Relaxed structures: Ru2As3P

Biaxial strain was applied to Ru2As3P in the (001) plane. Positive strain is tensile. Indices refer to the conventional cell of the ordered crystal (Pm). The atoms and the rest of the lattice relaxed, so that the only stress is the imposed one.

Ru2As3P (Pm), relaxed in PBEsol (GPAW):
{"group": "Pm", "cell": {"a": 5.355, "b": 2.94, "c": 6.1, "beta": 90.94}, "sites": [["As", "1a", 0.1843, 0, 0.6414], ["As", "1a", 0.843, 0, 0.3694], ["As", "1b", 0.352, 0.5, 0.1337], ["P", "1b", 0.6863, 0.5, 0.8701], ["Ru", "1a", 0.0007, 0, 0.0004], ["Ru", "1b", 0.5186, 0.5, 0.515]]}

Ru2As3P (Pm), -2.4% biaxial strain in the (001) plane, relaxed in HSE06 (VASP):
{"group": "Pm", "cell": {"a": 5.198, "b": 2.867, "c": 6.159, "beta": 90.86}, "sites": [["As", "1a", 0.1804, 0, 0.6419], ["As", "1a", 0.8472, 0, 0.3695], ["As", "1b", 0.3554, 0.5, 0.1332], ["P", "1b", 0.682, 0.5, 0.8708], ["Ru", "1a", 0.0014, 0, 0.0002], ["Ru", "1b", 0.5184, 0.5, 0.5145]]}

Ru2As3P (Pm), -2.4% biaxial strain in the (001) plane, relaxed in PBEsol (GPAW):
{"group": "Pm", "cell": {"a": 5.227, "b": 2.869, "c": 6.162, "beta": 90.94}, "sites": [["As", "1a", 0.1804, 0, 0.6439], ["As", "1a", 0.847, 0, 0.3673], ["As", "1b", 0.3557, 0.5, 0.135], ["P", "1b", 0.6822, 0.5, 0.8682], ["Ru", "1a", 0.0009, 0, 0.0004], ["Ru", "1b", 0.5186, 0.5, 0.5153]]}

Ru2As3P (Pm), -2.4% biaxial strain in the (001) plane, relaxed in r2SCAN (VASP):
{"group": "Pm", "cell": {"a": 5.23, "b": 2.903, "c": 6.188, "beta": 90.83}, "sites": [["As", "1a", 0.1809, 0, 0.6416], ["As", "1a", 0.8467, 0, 0.3695], ["As", "1b", 0.3548, 0.5, 0.1331], ["P", "1b", 0.6828, 0.5, 0.8704], ["Ru", "1a", 0.0008, 0, 0.9999], ["Ru", "1b", 0.5188, 0.5, 0.5154]]}

Ru2As3P (Pm), -1.2% biaxial strain in the (001) plane, relaxed in HSE06 (VASP):
{"group": "Pm", "cell": {"a": 5.262, "b": 2.902, "c": 6.129, "beta": 90.86}, "sites": [["As", "1a", 0.1822, 0, 0.6406], ["As", "1a", 0.8452, 0, 0.3706], ["As", "1b", 0.3537, 0.5, 0.1325], ["P", "1b", 0.684, 0.5, 0.8718], ["Ru", "1a", 0.0013, 0, 0.0002], ["Ru", "1b", 0.5184, 0.5, 0.5144]]}

Ru2As3P (Pm), -1.2% biaxial strain in the (001) plane, relaxed in PBEsol (GPAW):
{"group": "Pm", "cell": {"a": 5.291, "b": 2.904, "c": 6.13, "beta": 90.95}, "sites": [["As", "1a", 0.1824, 0, 0.6426], ["As", "1a", 0.8449, 0, 0.3684], ["As", "1b", 0.3538, 0.5, 0.1343], ["P", "1b", 0.6843, 0.5, 0.8692], ["Ru", "1a", 0.0008, 0, 0.0004], ["Ru", "1b", 0.5186, 0.5, 0.5151]]}

Ru2As3P (Pm), -1.2% biaxial strain in the (001) plane, relaxed in r2SCAN (VASP):
{"group": "Pm", "cell": {"a": 5.294, "b": 2.939, "c": 6.158, "beta": 90.84}, "sites": [["As", "1a", 0.1827, 0, 0.6405], ["As", "1a", 0.8447, 0, 0.3705], ["As", "1b", 0.3531, 0.5, 0.1325], ["P", "1b", 0.6848, 0.5, 0.8713], ["Ru", "1a", 0.0007, 0, 0], ["Ru", "1b", 0.5187, 0.5, 0.5152]]}

Ru2As3P (Pm), +1.2% biaxial strain in the (001) plane, relaxed in HSE06 (VASP):
{"group": "Pm", "cell": {"a": 5.389, "b": 2.973, "c": 6.075, "beta": 90.86}, "sites": [["As", "1a", 0.1855, 0, 0.6382], ["As", "1a", 0.8416, 0, 0.3725], ["As", "1b", 0.3507, 0.5, 0.1312], ["P", "1b", 0.6875, 0.5, 0.8736], ["Ru", "1a", 0.0011, 0, 0.0003], ["Ru", "1b", 0.5185, 0.5, 0.5141]]}

Ru2As3P (Pm), +1.2% biaxial strain in the (001) plane, relaxed in PBEsol (GPAW):
{"group": "Pm", "cell": {"a": 5.419, "b": 2.975, "c": 6.072, "beta": 90.95}, "sites": [["As", "1a", 0.186, 0, 0.6403], ["As", "1a", 0.8412, 0, 0.3704], ["As", "1b", 0.3504, 0.5, 0.133], ["P", "1b", 0.6882, 0.5, 0.871], ["Ru", "1a", 0.0005, 0, 0.0004], ["Ru", "1b", 0.5185, 0.5, 0.5149]]}

Ru2As3P (Pm), +1.2% biaxial strain in the (001) plane, relaxed in r2SCAN (VASP):
{"group": "Pm", "cell": {"a": 5.422, "b": 3.01, "c": 6.105, "beta": 90.85}, "sites": [["As", "1a", 0.186, 0, 0.6384], ["As", "1a", 0.8412, 0, 0.3722], ["As", "1b", 0.3501, 0.5, 0.1316], ["P", "1b", 0.6884, 0.5, 0.8729], ["Ru", "1a", 0.0003, 0, 0.0001], ["Ru", "1b", 0.5188, 0.5, 0.5149]]}

Ru2As3P (Pm), +2.4% biaxial strain in the (001) plane, relaxed in HSE06 (VASP):
{"group": "Pm", "cell": {"a": 5.453, "b": 3.008, "c": 6.05, "beta": 90.87}, "sites": [["As", "1a", 0.187, 0, 0.6372], ["As", "1a", 0.84, 0, 0.3734], ["As", "1b", 0.3494, 0.5, 0.1306], ["P", "1b", 0.6891, 0.5, 0.8744], ["Ru", "1a", 0.0008, 0, 0.0003], ["Ru", "1b", 0.5185, 0.5, 0.5141]]}

Ru2As3P (Pm), +2.4% biaxial strain in the (001) plane, relaxed in PBEsol (GPAW):
{"group": "Pm", "cell": {"a": 5.484, "b": 3.01, "c": 6.046, "beta": 90.96}, "sites": [["As", "1a", 0.1876, 0, 0.6393], ["As", "1a", 0.8394, 0, 0.3713], ["As", "1b", 0.349, 0.5, 0.1325], ["P", "1b", 0.6901, 0.5, 0.8717], ["Ru", "1a", 0.0002, 0, 0.0003], ["Ru", "1b", 0.5186, 0.5, 0.5148]]}

Ru2As3P (Pm), +2.4% biaxial strain in the (001) plane, relaxed in r2SCAN (VASP):
{"group": "Pm", "cell": {"a": 5.487, "b": 3.046, "c": 6.081, "beta": 90.86}, "sites": [["As", "1a", 0.1874, 0, 0.6375], ["As", "1a", 0.8396, 0, 0.373], ["As", "1b", 0.3489, 0.5, 0.1312], ["P", "1b", 0.6901, 0.5, 0.8735], ["Ru", "1a", 0, 0, 0], ["Ru", "1b", 0.5188, 0.5, 0.5148]]}

Ru2As3P (Pm), +2.4% biaxial strain in the (001) plane, other dimensions held, relaxed in HSE06 (VASP):
{"group": "Pm", "cell": {"a": 5.453, "b": 3.008, "c": 6.102, "beta": 90.88}, "sites": [["As", "1a", 0.1866, 0, 0.6376], ["As", "1a", 0.8403, 0, 0.3731], ["As", "1b", 0.3497, 0.5, 0.1308], ["P", "1b", 0.6889, 0.5, 0.8741], ["Ru", "1a", 0.0007, 0, 0.0001], ["Ru", "1b", 0.5186, 0.5, 0.5142]]}

Ru2As3P (Pm), +2.4% biaxial strain in the (001) plane, other dimensions held, relaxed in PBEsol (GPAW):
{"group": "Pm", "cell": {"a": 5.484, "b": 3.01, "c": 6.1, "beta": 90.97}, "sites": [["As", "1a", 0.1872, 0, 0.6398], ["As", "1a", 0.8398, 0, 0.3708], ["As", "1b", 0.3492, 0.5, 0.1329], ["P", "1b", 0.6898, 0.5, 0.8712], ["Ru", "1a", 0.0001, 0, 0.0002], ["Ru", "1b", 0.5187, 0.5, 0.5151]]}

Ru2As3P (Pm), +2.4% biaxial strain in the (001) plane, other dimensions held, relaxed in r2SCAN (VASP):
{"group": "Pm", "cell": {"a": 5.487, "b": 3.046, "c": 6.13, "beta": 90.87}, "sites": [["As", "1a", 0.1871, 0, 0.6379], ["As", "1a", 0.8399, 0, 0.3727], ["As", "1b", 0.349, 0.5, 0.1314], ["P", "1b", 0.6899, 0.5, 0.8731], ["Ru", "1a", 0.9999, 0, 0.9999], ["Ru", "1b", 0.5189, 0.5, 0.515]]}
